Relaxed structures: RuRh6Pd

One point defect at a time was put into RuRh6Pd: Rh vacancy (next to 2 Pd, 8 Rh and 2 Ru); Rh-on-Pd antisite. The perfect cell has 32 atoms. Its lattice was held, and the atoms relaxed.

RuRh6Pd (P4/mmm), relaxed in r2SCAN:
{"group": "P4/mmm", "cell": {"a": 3.806, "c": 7.636}, "sites": [["Pd", "1b", 0, 0, 0.5], ["Rh", "1c", 0.5, 0.5, 0], ["Rh", "1d", 0.5, 0.5, 0.5], ["Rh", "4i", 0, 0.5, 0.2436], ["Ru", "1a", 0, 0, 0]]}

RuRh6Pd (P4/mmm), relaxed in PBEsol:
{"group": "P4/mmm", "cell": {"a": 3.786, "c": 7.591}, "sites": [["Pd", "1b", 0, 0, 0.5], ["Rh", "1c", 0.5, 0.5, 0], ["Rh", "1d", 0.5, 0.5, 0.5], ["Rh", "4i", 0, 0.5, 0.2441], ["Ru", "1a", 0, 0, 0]]}

A neutral Rh vacancy (next to 2 Pd, 8 Rh and 2 Ru) in RuRh6Pd (P4/mmm), 32-atom cell, relaxed in r2SCAN:
{"group": "Imm2", "cell": {"a": 7.611, "b": 7.611, "c": 15.272}, "sites": [["Pd", "4c", 0.2424, 0, 0.4962], ["Pd", "4c", 0.2496, 0.5, 0.5008], ["Rh", "2a", 0, 0, 0.1288], ["Rh", "2a", 0, 0, 0.627], ["Rh", "2a", 0, 0, 0.8723], ["Rh", "2b", 0, 0.5, 0.1288], ["Rh", "2b", 0, 0.5, 0.371], ["Rh", "2b", 0, 0.5, 0.6295], ["Rh", "2b", 0, 0.5, 0.8717], ["Rh", "4d", 0, 0.2453, 0.2517], ["Rh", "4d", 0, 0.2489, 0.7492], ["Rh", "4d", 0, 0.2509, 0.4986], ["Rh", "4d", 0, 0.2536, 0.0013], ["Rh", "8e", 0.2489, 0.2493, 0.3722], ["Rh", "8e", 0.2489, 0.2512, 0.1283], ["Ru", "4c", 0.2492, 0, 0.2511], ["Ru", "4c", 0.2496, 0.5, 0.2496]]}

A neutral Rh vacancy (next to 2 Pd, 8 Rh and 2 Ru) in RuRh6Pd (P4/mmm), 32-atom cell, relaxed in PBEsol:
{"group": "Imm2", "cell": {"a": 7.571, "b": 7.571, "c": 15.182}, "sites": [["Pd", "4c", 0.2431, 0, 0.4965], ["Pd", "4c", 0.2498, 0.5, 0.5007], ["Rh", "2a", 0, 0, 0.1285], ["Rh", "2a", 0, 0, 0.6268], ["Rh", "2a", 0, 0, 0.8726], ["Rh", "2b", 0, 0.5, 0.1286], ["Rh", "2b", 0, 0.5, 0.3714], ["Rh", "2b", 0, 0.5, 0.6291], ["Rh", "2b", 0, 0.5, 0.872], ["Rh", "4d", 0, 0.2459, 0.2516], ["Rh", "4d", 0, 0.249, 0.7494], ["Rh", "4d", 0, 0.2508, 0.4988], ["Rh", "4d", 0, 0.2533, 0.0011], ["Rh", "8e", 0.2488, 0.2492, 0.3724], ["Rh", "8e", 0.2491, 0.2511, 0.128], ["Ru", "4c", 0.2491, 0, 0.251], ["Ru", "4c", 0.2497, 0.5, 0.2496]]}

A neutral Rh-on-Pd antisite in RuRh6Pd (P4/mmm), 32-atom cell, relaxed in r2SCAN:
{"group": "I4/mmm", "cell": {"a": 7.611, "c": 15.272}, "sites": [["Pd", "2b", 0, 0, 0.5], ["Pd", "4c", 0, 0.5, 0], ["Rh", "2a", 0, 0, 0], ["Rh", "8f", 0.25, 0.25, 0.25], ["Rh", "8h", 0.2474, 0.2474, 0], ["Rh", "16n", 0, 0.248, 0.1275], ["Rh", "16n", 0, 0.2503, 0.3721], ["Ru", "4d", 0, 0.5, 0.25], ["Ru", "4e", 0, 0, 0.2509]]}

A neutral Rh-on-Pd antisite in RuRh6Pd (P4/mmm), 32-atom cell, relaxed in PBEsol:
{"group": "I4/mmm", "cell": {"a": 7.571, "c": 15.182}, "sites": [["Pd", "2b", 0, 0, 0.5], ["Pd", "4c", 0, 0.5, 0], ["Rh", "2a", 0, 0, 0], ["Rh", "8f", 0.25, 0.25, 0.25], ["Rh", "8h", 0.2476, 0.2476, 0], ["Rh", "16n", 0, 0.2481, 0.1273], ["Rh", "16n", 0, 0.2503, 0.3723], ["Ru", "4d", 0, 0.5, 0.25], ["Ru", "4e", 0, 0, 0.2508]]}
